Relaxed structures: Hg3Te2Cl2

In Hg3Te2Cl2, every Hg atom was replaced by Mg, Zn or Cd. Each began in the structure of Hg3Te2Cl2, and the atoms and the lattice relaxed within its symmetry.

Hg3Te2Cl2 (I213), relaxed in r2SCAN (our DFT code):
{"group": "I2_13", "cell": {"a": 9.458}, "sites": [["Cl", "8a", 0.2296, 0.2296, 0.2296], ["Hg", "12b", 0, 0.25, 0.9378], ["Te", "8a", 0.0318, 0.4682, 0.5318]]}

Hg3Te2Cl2 (I213), relaxed in r2SCAN+D3(BJ) (our DFT code):
{"group": "I2_13", "cell": {"a": 9.343}, "sites": [["Cl", "8a", 0.2253, 0.2253, 0.2253], ["Hg", "12b", 0, 0.25, 0.9367], ["Te", "8a", 0.0349, 0.4651, 0.5349]]}

Hg3Te2Cl2 (I213), relaxed in mBEEF (VASP):
{"group": "I2_13", "cell": {"a": 9.693}, "sites": [["Cl", "8a", 0.2456, 0.2456, 0.2456], ["Hg", "12b", 0, 0.25, 0.9386], ["Te", "8a", 0.0219, 0.4781, 0.5219]]}

Hg3Te2Cl2 (I213), relaxed in PBE0-1/3+SOC (our DFT code):
{"group": "I2_13", "cell": {"a": 9.513}, "sites": [["Cl", "8a", 0.2407, 0.2407, 0.2407], ["Hg", "12b", 0, 0.25, 0.9329], ["Te", "8a", 0.0268, 0.4732, 0.5268]]}

Hg3Te2Cl2 (I213), relaxed in PBEsol+D3 (SIESTA):
{"group": "I2_13", "cell": {"a": 8.822}, "sites": [["Cl", "8a", 0.2045, 0.2045, 0.2045], ["Hg", "12b", 0, 0.25, 0.9262], ["Te", "8a", 0.052, 0.448, 0.552]]}

Mg3Te2Cl2 (I213), relaxed in PBEsol (our DFT code):
{"group": "I2_13", "cell": {"a": 8.836}, "sites": [["Cl", "8a", 0.2212, 0.2212, 0.2212], ["Mg", "12b", 0, 0.25, 0.7995], ["Te", "8a", 0.026, 0.474, 0.526]]}

Mg3Te2Cl2 (I213), relaxed in mBEEF (VASP):
{"group": "I2_13", "cell": {"a": 8.92}, "sites": [["Cl", "8a", 0.2262, 0.2262, 0.2262], ["Mg", "12b", 0, 0.25, 0.8062], ["Te", "8a", 0.025, 0.475, 0.525]]}

Mg3Te2Cl2 (I213), relaxed in PBE0-1/3+SOC (our DFT code):
{"group": "I2_13", "cell": {"a": 8.893}, "sites": [["Cl", "8a", 0.2249, 0.2249, 0.2249], ["Mg", "12b", 0, 0.25, 0.8044], ["Te", "8a", 0.0252, 0.4748, 0.5252]]}

Mg3Te2Cl2 (I213), relaxed in HSE06 (VASP):
{"group": "I2_13", "cell": {"a": 8.899}, "sites": [["Cl", "8a", 0.2245, 0.2245, 0.2245], ["Mg", "12b", 0, 0.25, 0.8031], ["Te", "8a", 0.0255, 0.4745, 0.5255]]}

Mg3Te2Cl2 (I213), relaxed in PBEsol+D3 (SIESTA):
{"group": "I2_13", "cell": {"a": 8.764}, "sites": [["Cl", "8a", 0.2169, 0.2169, 0.2169], ["Mg", "12b", 0, 0.25, 0.8011], ["Te", "8a", 0.0252, 0.4748, 0.5252]]}

Zn3Te2Cl2 (I213), unstable to distortion according to a learned potential, relaxed in PBEsol (our DFT code):
{"group": "I2_13", "cell": {"a": 8.909}, "sites": [["Cl", "8a", 0.2485, 0.2515, 0.7485], ["Te", "8a", 0.019, 0.481, 0.519], ["Zn", "12b", 0, 0.25, 0.8871]]}

Zn3Te2Cl2 (I213), unstable to distortion according to a learned potential, relaxed in PBE0-1/3+SOC (our DFT code):
{"group": "I2_13", "cell": {"a": 9.063}, "sites": [["Cl", "8a", 0.2437, 0.2563, 0.7437], ["Te", "8a", 0.0132, 0.4868, 0.5132], ["Zn", "12b", 0, 0.25, 0.8851]]}

Zn3Te2Cl2 (I213), unstable to distortion according to a learned potential, relaxed in HSE06 (VASP):
{"group": "I2_13", "cell": {"a": 9.084}, "sites": [["Cl", "8a", 0.244, 0.256, 0.744], ["Te", "8a", 0.0141, 0.4859, 0.5141], ["Zn", "12b", 0, 0.25, 0.8876]]}

Zn3Te2Cl2 (I213), unstable to distortion according to a learned potential, relaxed in PBEsol+D3 (SIESTA):
{"group": "I2_13", "cell": {"a": 8.611}, "sites": [["Cl", "8a", 0.2291, 0.2291, 0.2291], ["Te", "8a", 0.0303, 0.4697, 0.5303], ["Zn", "12b", 0, 0.25, 0.878]]}

Cd3Te2Cl2 (I213), relaxed in PBEsol (our DFT code) (doubtful: two programs disagree under PBEsol):
{"group": "I2_13", "cell": {"a": 9.294}, "sites": [["Cd", "12b", 0, 0.25, 0.8964], ["Cl", "8a", 0.2366, 0.2366, 0.2366], ["Te", "8a", 0.0323, 0.4677, 0.5323]]}

Cd3Te2Cl2 (I213), relaxed in r2SCAN+D3(BJ) (our DFT code):
{"group": "I2_13", "cell": {"a": 9.283}, "sites": [["Cd", "12b", 0, 0.25, 0.8977], ["Cl", "8a", 0.2288, 0.2288, 0.2288], ["Te", "8a", 0.0342, 0.4658, 0.5342]]}

Cd3Te2Cl2 (I213), relaxed in mBEEF (VASP):
{"group": "I2_13", "cell": {"a": 9.639}, "sites": [["Cd", "12b", 0, 0.25, 0.9015], ["Cl", "8a", 0.2477, 0.2477, 0.2477], ["Te", "8a", 0.0216, 0.4784, 0.5216]]}

Cd3Te2Cl2 (I213), relaxed in PBE0-1/3+SOC (our DFT code):
{"group": "I2_13", "cell": {"a": 9.503}, "sites": [["Cd", "12b", 0, 0.25, 0.8928], ["Cl", "8a", 0.2455, 0.2455, 0.2455], ["Te", "8a", 0.0244, 0.4756, 0.5244]]}

Cd3Te2Cl2 (I213), relaxed in HSE06 (VASP):
{"group": "I2_13", "cell": {"a": 9.532}, "sites": [["Cd", "12b", 0, 0.25, 0.8956], ["Cl", "8a", 0.2451, 0.2451, 0.2451], ["Te", "8a", 0.0253, 0.4747, 0.5253]]}

Cd3Te2Cl2 (I213), relaxed in PBEsol+D3 (SIESTA):
{"group": "I2_13", "cell": {"a": 8.893}, "sites": [["Cd", "12b", 0, 0.25, 0.9071], ["Cl", "8a", 0.2075, 0.2075, 0.2075], ["Te", "8a", 0.0485, 0.4515, 0.5485]]}

Cd3Te2Cl2 (I213), held on the lattice of Hg3Te2Cl2, relaxed in r2SCAN (our DFT code):
{"group": "I2_13", "cell": {"a": 9.459}, "sites": [["Cd", "12b", 0, 0.25, 0.8957], ["Cl", "8a", 0.2391, 0.2391, 0.2391], ["Te", "8a", 0.0284, 0.4716, 0.5284]]}

Cd3Te2Cl2 (I213), held on the lattice of Hg3Te2Cl2, relaxed in PBEsol (our DFT code):
{"group": "I2_13", "cell": {"a": 9.331}, "sites": [["Cd", "12b", 0, 0.25, 0.896], ["Cl", "8a", 0.239, 0.239, 0.239], ["Te", "8a", 0.031, 0.469, 0.531]]}

Cd3Te2Cl2 (I213), held on the lattice of Hg3Te2Cl2, relaxed in mBEEF (VASP):
{"group": "I2_13", "cell": {"a": 9.692}, "sites": [["Cd", "12b", 0, 0.25, 0.9011], ["Cl", "8a", 0.2498, 0.2502, 0.7498], ["Te", "8a", 0.02, 0.48, 0.52]]}

Cd3Te2Cl2 (I213), held on the lattice of Hg3Te2Cl2, relaxed in PBE0-1/3+SOC (our DFT code):
{"group": "I2_13", "cell": {"a": 9.514}, "sites": [["Cd", "12b", 0, 0.25, 0.8928], ["Cl", "8a", 0.2461, 0.2461, 0.2461], ["Te", "8a", 0.0241, 0.4759, 0.5241]]}

Cd3Te2Cl2 (I213), held on the lattice of Hg3Te2Cl2, relaxed in HSE06 (VASP):
{"group": "I2_13", "cell": {"a": 9.58}, "sites": [["Cd", "12b", 0, 0.25, 0.8952], ["Cl", "8a", 0.2477, 0.2477, 0.2477], ["Te", "8a", 0.0238, 0.4763, 0.5238]]}

Cd3Te2Cl2 (I213), held on the lattice of Hg3Te2Cl2, relaxed in PBEsol+D3 (SIESTA):
{"group": "I2_13", "cell": {"a": 8.821}, "sites": [["Cd", "12b", 0, 0.25, 0.9114], ["Cl", "8a", 0.2043, 0.2043, 0.2043], ["Te", "8a", 0.0509, 0.4491, 0.5509]]}
